Tetragonal Mn5CoSb9 from first principles

The starting structure is that of Zr5NiSb9 (P4/n), with Zr replaced by Mn, and Ni replaced by Co.

VASP relaxed the atoms and the lattice in PBE, with PBE PAW potentials (Mn_pv, Co, Sb), a 520 eV cutoff, Gaussian smearing of 0.1 eV and 3×3×4 k-points along the computed cell's own vectors. The spins are collinear and spin–orbit coupling is left out, so no moment has an orbital part. An atom's moment is the part within a sphere round it, so the atoms' moments needn't add up to the cell's. In a test, such moments on V to Ni lay typically 0.2 to 0.4 μB from measured ordered moments. In a test, a search of spin orders like the one below ended with antiparallel spins for three in four known antiferromagnets, and with parallel ones for seven in eight ferromagnets.

Computing times, on virtual CPUs of a shared server
Method | k-points | Work | Runs | Total CPU time
PBE (VASP) | 3×3×4 | 1 cell of 30 atoms, relaxed | 5 | 6.5 h
A total includes any relaxation, mostly from another method's geometry, and further runs for band edges, spin states, other properties or references, whose cells and meshes can differ.

A machine-learned potential finds that the relaxed structure, once disturbed, distorts and gains about 23 meV per atom or more. The PBE formation energy is against the pure elements, each relaxed by the same method, and has no fitted corrections. In a test on known compounds, such values lay typically 0.05 eV per atom from measured enthalpies, and over 0.18 in one case of ten.

The crystal is tetragonal (P4/n). Its 30-atom cell in JSON:
{"lattice_angstrom": [[8.8174, 0.0, 0.0], [0.0, 8.8174, 0.0], [0.0, 0.0, 7.9893]], "species": ["Mn", "Mn", "Mn", "Mn", "Mn", "Mn", "Mn", "Mn", "Mn", "Mn", "Co", "Co", "Sb", "Sb", "Sb", "Sb", "Sb", "Sb", "Sb", "Sb", "Sb", "Sb", "Sb", "Sb", "Sb", "Sb", "Sb", "Sb", "Sb", "Sb"], "fractional": [[0.5, 0.0, 0.2564], [0.0, 0.5, 0.7436], [0.2998, 0.6012, 0.2691], [0.7002, 0.3988, 0.2691], [0.7998, 0.1012, 0.7309], [0.2002, 0.8988, 0.7309], [0.3988, 0.2998, 0.7309], [0.6012, 0.7002, 0.7309], [0.8988, 0.7998, 0.2691], [0.1012, 0.2002, 0.2691], [0.5, 0.5, 0.0], [0.0, 0.0, 0.0], [0.7707, 0.5824, 0.9991], [0.2293, 0.4176, 0.9991], [0.2707, 0.0824, 0.0009], [0.7293, 0.9176, 0.0009], [0.4176, 0.7707, 0.0009], [0.5824, 0.2293, 0.0009], [0.9176, 0.2707, 0.9991], [0.0824, 0.7293, 0.9991], [0.0, 0.5, 0.3884], [0.5, 0.0, 0.6116], [0.1978, 0.8998, 0.3793], [0.8022, 0.1003, 0.3793], [0.6978, 0.3998, 0.6207], [0.3022, 0.6002, 0.6207], [0.1003, 0.1978, 0.6207], [0.8998, 0.8022, 0.6207], [0.6002, 0.6978, 0.3793], [0.3998, 0.3022, 0.3793]]}

Spin moments in μB, in the same order of atoms:
PBE: 3.33 3.33 3.32 3.32 3.32 3.32 3.32 3.32 3.32 3.32 −0.14 −0.14 −0.06 −0.06 −0.06 −0.06 −0.06 −0.06 −0.06 −0.06 −0.13 −0.13 −0.12 −0.12 −0.12 −0.12 −0.12 −0.12 −0.12 −0.12

Property | Method and value
Net spin moment of the 30-atom cell | PBE gives 30.88 μB
Formation energy | PBE gives 0.147 eV/atom
Volume | PBE gives 20.70 Å³ per atom

In PBE the state given has parallel spins, and no gap or one of under 0.1 eV. Its spins started with sizes of 4 μB on Mn and 2.5 μB on Co. The crystal was first relaxed from a start with parallel spins, and two other patterns of signs were then tried at that geometry. The first state is the one given. The nearest other had antiparallel spins that cancel, and lay 35 meV per atom of Mn above it. An order that wasn't tried may lie lower. The relaxation kept the symmetry of the atoms and their starting spins. Any distortions of under 0.02 Å were then averaged out.

As the formation energy is positive, the crystal is unstable against its elements in this method.